Relaxed structures: AlB2N2P

In AlB2N2P, every Al atom was replaced by Ga or In. Each began in the structure of AlB2N2P, and the atoms and the lattice relaxed within its symmetry.

AlB2N2P (I-4m2), relaxed in AM05 (VASP):
{"group": "I-4m2", "cell": {"a": 2.968, "c": 12.654}, "sites": [["Al", "2a", 0, 0, 0], ["B", "4e", 0, 0, 0.3447], ["N", "4f", 0, 0.5, 0.0891], ["P", "2d", 0, 0.5, 0.75]]}

AlB2N2P (I-4m2), relaxed in r2SCAN+rVV10 (VASP):
{"group": "I-4m2", "cell": {"a": 2.977, "c": 12.622}, "sites": [["Al", "2a", 0, 0, 0], ["B", "4e", 0, 0, 0.3441], ["N", "4f", 0, 0.5, 0.0881], ["P", "2d", 0, 0.5, 0.75]]}

GaB2N2P (I-4m2), relaxed in AM05 (VASP):
{"group": "I-4m2", "cell": {"a": 2.973, "c": 12.925}, "sites": [["B", "4e", 0, 0, 0.3424], ["Ga", "2a", 0, 0, 0], ["N", "4f", 0, 0.5, 0.0937], ["P", "2d", 0, 0.5, 0.75]]}

GaB2N2P (I-4m2), relaxed in r2SCAN+rVV10 (VASP):
{"group": "I-4m2", "cell": {"a": 2.985, "c": 12.926}, "sites": [["B", "4e", 0, 0, 0.3416], ["Ga", "2a", 0, 0, 0], ["N", "4f", 0, 0.5, 0.0935], ["P", "2d", 0, 0.5, 0.75]]}

InB2N2P (I-4m2), relaxed in AM05 (VASP):
{"group": "I-4m2", "cell": {"a": 3.04, "c": 13.829}, "sites": [["B", "4e", 0, 0, 0.3352], ["In", "2a", 0, 0, 0], ["N", "4f", 0, 0.5, 0.1077], ["P", "2d", 0, 0.5, 0.75]]}

InB2N2P (I-4m2), relaxed in r2SCAN+rVV10 (VASP):
{"group": "I-4m2", "cell": {"a": 3.056, "c": 13.818}, "sites": [["B", "4e", 0, 0, 0.3343], ["In", "2a", 0, 0, 0], ["N", "4f", 0, 0.5, 0.1071], ["P", "2d", 0, 0.5, 0.75]]}

GaB2N2P (I-4m2), held on the lattice of AlB2N2P, relaxed in PBEsol (Quantum ESPRESSO):
{"group": "I-4m2", "cell": {"a": 2.969, "c": 12.658}, "sites": [["B", "4e", 0, 0, 0.3426], ["Ga", "2a", 0, 0, 0], ["N", "4f", 0, 0.5, 0.0939], ["P", "2d", 0, 0.5, 0.75]]}

GaB2N2P (I-4m2), held on the lattice of AlB2N2P, relaxed in AM05 (VASP):
{"group": "I-4m2", "cell": {"a": 2.968, "c": 12.654}, "sites": [["B", "4e", 0, 0, 0.3428], ["Ga", "2a", 0, 0, 0], ["N", "4f", 0, 0.5, 0.0937], ["P", "2d", 0, 0.5, 0.75]]}

GaB2N2P (I-4m2), held on the lattice of AlB2N2P, relaxed in r2SCAN+rVV10 (VASP):
{"group": "I-4m2", "cell": {"a": 2.977, "c": 12.622}, "sites": [["B", "4e", 0, 0, 0.3419], ["Ga", "2a", 0, 0, 0], ["N", "4f", 0, 0.5, 0.0935], ["P", "2d", 0, 0.5, 0.75]]}
